Computed properties of Fe3Co2Ni7 (C2)

The starting structure is that of Ni3Fe (Pm-3m), with 2/9 of the Ni replaced by Co in one ordered arrangement.

The DFT code relaxed the cell in PBEsol, with the DFT code's soft PAW datasets, plane waves to 420 eV, Gaussian smearing of 0.1 eV. That geometry also served for the hybrid HSE06 and r2SCAN. A copy was also relaxed with the machine-learned potential SevenNet-0.

Computing times, on virtual CPUs of a shared Intel Xeon server
Method | k-points | One run
PBEsol | 7×7×5 | 3 min on 16 CPUs
r2SCAN | 7×7×5 | 6.8 min on 6 CPUs
HSE06 | 7×7×5 | 41 min on 16 CPUs
HSEsol | 7×7×5 | 30 min on 16 CPUs
SevenNet-0 | n/a | 1.4 s on 1 CPU
PBEsol+DMFT (w2dynamics) | 8×8×6 | not given
One run is the wall time to compute the 12-atom cell from scratch, at fixed geometry with those k-points, plus any analysis of its bands, orbitals and charges, which differs between methods. DMFT's k-points and times are for primitive cells, which can have fewer atoms, and one run covers its bands and all the iterations of its loop.

HSE06 tends to make a metal's bands too wide and its moments too large, so a GGA is often nearer to measurement. The density of states is a broadened average over interpolated bands, and can be 20% or more from the value at the Fermi level itself. The spins were started parallel, and another order may lie lower.

data_Fe3Co2Ni7
_symmetry_space_group_name_H-M 'C2'
_symmetry_Int_Tables_number 5
_cell_length_a 8.507
_cell_length_b 4.945
_cell_length_c 6.035
_cell_angle_alpha 90
_cell_angle_beta 90.5
_cell_angle_gamma 90
loop_
_atom_site_label
_atom_site_fract_x
_atom_site_fract_y
_atom_site_fract_z
Fe1 0 0.9971 0
Fe2 0.3346 0.002 0.3353
Co1 0.0838 0.7497 0.3335
Ni1 0.0838 0.2494 0.3333
Ni2 0.1668 0.0012 0.6671
Ni3 0.25 0.7499 0.0001
Ni4 0 0.4984 0

Formation energy (eV/atom): PBEsol gives −0.062, SevenNet-0 gives −0.032
Spin moment per atom (μB): PBEsol gives 1.29, HSE06 gives 1.55, r2SCAN gives 1.44
Volume per atom (Å³): PBEsol gives 10.58, SevenNet-0 gives 11.05
Bulk modulus (GPa): SevenNet-0 gives 165
Density of states within 0.4 eV of E_F (states/eV per atom): PBEsol gives 0.85, HSE06 gives 0.20, r2SCAN gives 0.56

It has no band gap in PBEsol, and the states at the Fermi level are mainly Ni d and Co d. It has none in HSE06 or HSEsol either. Dynamical mean-field theory (PBEsol+DMFT in w2dynamics; U = 7.3 eV and J = 0.88 eV on Co d; U = 6.6 eV and J = 0.82 eV on Fe d; U = 8.5 eV and J = 0.93 eV on Ni d) describes the paramagnet at 600 K. Such results depend on U and J. The paramagnet is a bad metal, in which d electrons of Fe scatter too strongly to form quasiparticles, so it has no mass enhancement. It has unscreened d moments of up to 2.4 μB.

At 0 K, SevenNet-0 finds no imaginary vibration in a supercell of 48 atoms.